Crystal record: Hf2CoIrNi2Si6 (R3m)

This crystal was derived from HfCoNiSi3 (R3m; itself made from CoSi2 by substitution) by making a 1 + 1 superlattice of Co and Ir (0001) planes (on the ordered crystal's own axes).

How was it computed?
VASP relaxed the cell in r2SCAN, with PBE PAW potentials (Si, Co, Ni, Hf_pv, Ir), a 450 eV cutoff, Gaussian smearing of 0.1 eV. A copy was also relaxed with PBEsol (VASP) and the machine-learned potential PET-OMat-S.

Computing times, on virtual CPUs of a shared Intel Xeon server
Method | k-points | One run
r2SCAN (VASP) | 9×9×9 | 5.5 min on 16 CPUs
PBEsol (VASP) | 9×9×9 | 3 min on 8 CPUs
OFR2 (VASP) | 9×9×9 | 4.1 min on 12 CPUs
PET-OMat-S | n/a | under 1 s on 1 CPU
One run is the wall time to compute the 12-atom cell from scratch, at fixed geometry with those k-points, plus any analysis of its bands, orbitals and charges, which differs between methods.

The properties listed below are for a state with no moment on Co or Ni. The density of states is a broadened average over interpolated bands, and can be 20% or more from the value at the Fermi level itself.

Where are the atoms?
data_Hf2CoIrNi2Si6
_symmetry_space_group_name_H-M 'R3m'
_symmetry_Int_Tables_number 160
_cell_length_a 3.92
_cell_length_b 3.92
_cell_length_c 40.619
_cell_angle_alpha 90
_cell_angle_beta 90
_cell_angle_gamma 120
loop_
_atom_site_label
_atom_site_fract_x
_atom_site_fract_y
_atom_site_fract_z
Si1 0 0 0.1832
Si2 0 0 0.6881
Si3 0 0 0.3076
Si4 0 0 0.8134
Si5 0 0 0.9365
Si6 0 0 0.4409
Ir1 0 0 0.9982
Co1 0 0 0.4983
Ni1 0 0 0.252
Ni2 0 0 0.7567
Hf1 0 0 0.5601
Hf2 0 0 0.0651

What does the calculation predict?
Method | Formation energy (eV/atom) | Volume per atom (Å³) | Bulk modulus (GPa) | Density of states within 0.4 eV of E_F (states/eV per atom)
r2SCAN | −0.554 | 15.02 | n/a | 0.31
PBEsol | −0.608 | 14.91 | n/a | 0.35
PET-OMat-S | −0.554 | 15.24 | 155 | n/a

It has no band gap in r2SCAN.

What is known of its stability?
At 0 K, PET-OMat-S finds no imaginary vibration in a supercell of 48 atoms.